Relaxed structures: Ba3Hf2InO9

In Ba3Hf2InO9, one Ba atom in 6 (site 1 of 2) was replaced by Ca or Sr. All runs used one cell of 30 atoms, in which the atoms and the lattice relaxed.

Ba3Hf2InO9 (P-3m1), relaxed in r2SCAN:
{"group": "P-3m1", "cell": {"a": 5.94, "c": 7.292}, "sites": [["Ba", "1a", 0, 0, 0], ["Ba", "2d", "1/3", "2/3", 0.3386], ["Hf", "2d", "1/3", "2/3", 0.8342], ["In", "1b", 0, 0, 0.5], ["O", "3e", 0, 0.5, 0], ["O", "6i", 0.1701, 0.3401, 0.672]]}

Ba3Hf2InO9 (P-3m1), relaxed in PBEsol:
{"group": "P-3m1", "cell": {"a": 5.91, "c": 7.257}, "sites": [["Ba", "1a", 0, 0, 0], ["Ba", "2d", "1/3", "2/3", 0.339], ["Hf", "2d", "1/3", "2/3", 0.8343], ["In", "1b", 0, 0, 0.5], ["O", "3e", 0, 0.5, 0], ["O", "6i", 0.17, 0.34, 0.672]]}

Ba3Hf2InO9 (P-3m1), relaxed in r2SCAN+D3(BJ)-ATM:
{"group": "P-3m1", "cell": {"a": 5.927, "c": 7.277}, "sites": [["Ba", "1a", 0, 0, 0], ["Ba", "2d", "1/3", "2/3", 0.3386], ["Hf", "2d", "1/3", "2/3", 0.8342], ["In", "1b", 0, 0, 0.5], ["O", "3e", 0, 0.5, 0], ["O", "6i", 0.17, 0.3399, 0.6719]]}

Ca substituting for Ba (site 1 of 2) in Ba3Hf2InO9 (P-3m1), 1 in 6, relaxed in r2SCAN (doubtful: the result may have an error that comes from the set-up or the analysis):
30
Lattice="5.9033 -0.0093 -0.0048 -2.9597 5.107 0.0013 -0.0117 -0.0031 14.529" pbc="T T T"
O 1.679 2.993 0.033
O -1.437 2.704 0.174
Hf 2.915 1.699 1.16
O 1.233 0.768 1.982
O 4.192 0.739 2.421
Ba -0.021 3.386 2.433
O 2.838 3.202 2.574
In 5.875 -0.005 3.554
O 0.052 1.813 4.741
Ba 2.952 1.704 4.828
O -1.385 4.347 4.82
O 1.508 4.323 5.006
Hf -0.005 3.413 6.037
O 4.37 2.488 7.144
Ba -0.001 0.012 7.257
O 1.417 2.476 7.266
O -0.045 5.035 7.374
Hf 2.947 1.712 8.481
O 2.973 3.474 9.515
O 4.455 0.994 9.695
Ba -0.01 3.421 9.689
O 1.547 0.949 9.786
In -2.955 5.097 10.949
O 1.325 4.119 11.967
Ba 2.973 1.656 12.073
O -1.53 4.004 12.152
O 0.06 1.462 12.552
Hf 0.039 3.355 13.358
O 2.756 0.141 14.314
Ca -2.666 4.891 14.405

Ca substituting for Ba (site 1 of 2) in Ba3Hf2InO9 (P-3m1), 1 in 6, relaxed in PBEsol (doubtful: the result may have an error that comes from the set-up or the analysis):
30
Lattice="5.8701 -0.0085 0.0013 -2.9424 5.0778 -0.0043 0.0032 -0.0103 14.4612" pbc="T T T"
O 1.687 3.001 0.032
O -1.416 2.704 0.204
Hf 2.893 1.688 1.158
O 1.195 0.743 1.921
O 4.131 0.72 2.442
Ba -0.017 3.363 2.42
O 2.779 3.156 2.599
In 5.846 -0.005 3.537
O 0.092 1.825 4.684
Ba 2.944 1.69 4.81
O -1.347 4.34 4.779
O 1.532 4.33 5.031
Hf 0.005 3.393 6.004
O 4.34 2.447 7.076
Ba 0.009 0.013 7.223
O 1.4 2.439 7.238
O -0.055 4.982 7.369
Hf 2.94 1.701 8.444
O 2.987 3.485 9.429
Ba -0.003 3.399 9.636
O 4.454 1.016 9.657
O 1.563 0.971 9.78
In -2.925 5.064 10.896
O 1.313 4.063 11.873
Ba 2.97 1.636 12.018
O -1.52 3.938 12.09
O 0.072 1.417 12.534
Hf 0.057 3.321 13.295
O 2.762 0.146 14.223
Ca -2.62 4.851 14.325

Ca substituting for Ba (site 1 of 2) in Ba3Hf2InO9 (P-3m1), 1 in 6, relaxed in r2SCAN+D3(BJ)-ATM (doubtful: the result may have an error that comes from the set-up or the analysis):
30
Lattice="5.889 -0.0077 -0.0041 -2.9512 5.095 0.0003 -0.0101 -0.0049 14.5001" pbc="T T T"
O 1.678 2.993 0.035
O -1.429 2.695 0.175
Hf 2.908 1.695 1.157
O 1.227 0.766 1.975
O 4.181 0.734 2.417
Ba -0.022 3.378 2.428
O 2.832 3.194 2.573
In 5.861 -0.004 3.547
O 0.054 1.809 4.728
Ba 2.946 1.699 4.819
O -1.379 4.339 4.809
O 1.508 4.315 4.997
Hf -0.003 3.405 6.024
O 4.36 2.48 7.127
Ba 0 0.011 7.243
O 1.414 2.468 7.251
O -0.043 5.021 7.361
Hf 2.941 1.708 8.464
O 2.969 3.469 9.494
O 4.447 0.994 9.678
Ba -0.008 3.412 9.669
O 1.544 0.949 9.771
In -2.944 5.085 10.927
O 1.326 4.107 11.942
Ba 2.968 1.652 12.048
O -1.524 3.99 12.125
O 0.063 1.453 12.531
Hf 0.041 3.346 13.332
O 2.749 0.14 14.282
Ca -2.663 4.882 14.374

Sr substituting for Ba (site 1 of 2) in Ba3Hf2InO9 (P-3m1), 1 in 6, relaxed in r2SCAN:
30
Lattice="5.9152 0.0075 -0.0054 -2.9511 5.1196 -0.001 -0.0134 -0.0105 14.5527" pbc="T T T"
Sr 2.943 5.123 -0.004
O 0.21 5.053 0.118
Hf 2.937 1.717 1.193
O 2.82 3.501 2.217
O 1.538 0.853 2.423
O 4.435 1.059 2.435
Ba -0.015 3.424 2.458
In 5.89 0.011 3.62
Ba 2.938 1.706 4.82
O -1.5 4.137 4.845
O 1.407 4.239 4.843
O 0.041 1.679 4.978
Hf -0.018 3.413 6.071
O 2.893 0.061 7.201
Ba 5.893 0.006 7.282
O -1.473 2.576 7.33
O 1.479 2.655 7.328
Hf 2.938 1.709 8.497
O 4.354 0.76 9.641
O 1.46 0.859 9.64
Ba -0.019 3.413 9.745
O 2.998 3.329 9.762
In 5.897 0.009 10.943
Ba 2.938 1.713 12.111
O -0.13 1.824 12.08
O 1.522 4.237 12.286
O -1.422 4.43 12.275
Hf -0.016 3.411 13.377
O 1.337 2.277 14.505
O 4.317 2.65 14.503

Sr substituting for Ba (site 1 of 2) in Ba3Hf2InO9 (P-3m1), 1 in 6, relaxed in PBEsol:
30
Lattice="5.879 0.016 -0.0077 -2.9256 5.0874 -0.0053 -0.0189 -0.0261 14.4795" pbc="T T T"
O 0.241 4.988 0.174
Hf 2.917 1.714 1.182
O 2.781 3.544 2.116
Ba -0.008 3.409 2.442
O 1.559 0.886 2.468
O 4.417 1.14 2.457
In 5.85 0.015 3.594
Ba 2.919 1.691 4.795
O -1.51 4.029 4.79
O 1.382 4.183 4.77
O 0.063 1.61 5.023
Hf -0.017 3.385 6.036
O 2.85 0.101 7.098
Ba 5.854 0.005 7.247
O -1.441 2.57 7.334
O 1.49 2.704 7.313
Hf 2.918 1.694 8.451
O 1.425 0.824 9.545
O 4.3 0.675 9.569
Ba -0.022 3.384 9.684
O 3.004 3.259 9.77
In -0.02 -0.01 10.898
O -0.149 1.856 11.946
Ba 2.921 1.697 12.047
O -1.383 4.462 12.235
O 1.552 4.219 12.279
Hf -0.013 3.376 13.308
O 1.297 2.178 14.412
O 4.263 2.614 14.383
Sr 2.91 5.051 14.447

Sr substituting for Ba (site 1 of 2) in Ba3Hf2InO9 (P-3m1), 1 in 6, relaxed in r2SCAN+D3(BJ)-ATM:
30
Lattice="5.9046 0.0068 -0.005 -2.9464 5.1106 0.0005 -0.0123 -0.0057 14.5162" pbc="T T T"
Sr 2.943 5.1 0.004
O 0.25 5.065 0.09
Hf 2.933 1.713 1.187
O 2.788 3.47 2.248
O 1.551 0.808 2.402
O 4.445 1.061 2.41
Ba -0.015 3.418 2.452
In 5.88 0.012 3.611
Ba 2.933 1.707 4.805
O -1.508 4.13 4.843
O 1.395 4.267 4.841
O 0.06 1.692 4.944
Hf -0.018 3.41 6.058
O 2.873 0.052 7.2
Ba 5.883 0.009 7.264
O -1.462 2.549 7.304
O 1.486 2.655 7.3
Hf 2.933 1.709 8.476
O 4.338 0.758 9.628
O 1.445 0.891 9.625
O 3.011 3.339 9.722
Ba -0.019 3.41 9.728
In 5.886 0.011 10.918
Ba 2.933 1.713 12.082
O -0.156 1.803 12.08
O 1.53 4.19 12.241
O -1.401 4.431 12.225
Hf -0.016 3.408 13.347
O 1.314 2.267 14.486
O 4.278 2.723 14.48
